Relaxed structures: AgCu7O4

In AgCu7O4, every Ag atom was replaced by Na, K, In or Au. Each began in the structure of AgCu7O4, and the atoms and the lattice relaxed within its symmetry.

AgCu7O4 (C2/m), relaxed in PBE (GPAW) (doubtful):
{"group": "C2/m", "cell": {"a": 6.404, "b": 5.964, "c": 8.906, "beta": 96.92}, "sites": [["Ag", "2d", 0, 0.5, 0.5], ["Cu", "2a", 0, 0, 0], ["Cu", "2b", 0, 0.5, 0], ["Cu", "2c", 0, 0, 0.5], ["Cu", "8j", 0.2291, 0.2493, 0.762], ["O", "4i", 0.2315, 0.5, 0.888], ["O", "4i", 0.24, 0, 0.6378]]}

NaCu7O4 (C2/m), relaxed in PBE (GPAW) (doubtful):
{"group": "C2/m", "cell": {"a": 6.351, "b": 6.062, "c": 8.898, "beta": 94.83}, "sites": [["Cu", "2a", 0, 0, 0], ["Cu", "2b", 0, 0.5, 0], ["Cu", "2c", 0, 0, 0.5], ["Cu", "8j", 0.23, 0.2385, 0.7713], ["Na", "2d", 0, 0.5, 0.5], ["O", "4i", 0.2298, 0, 0.6403], ["O", "4i", 0.2362, 0.5, 0.8844]]}
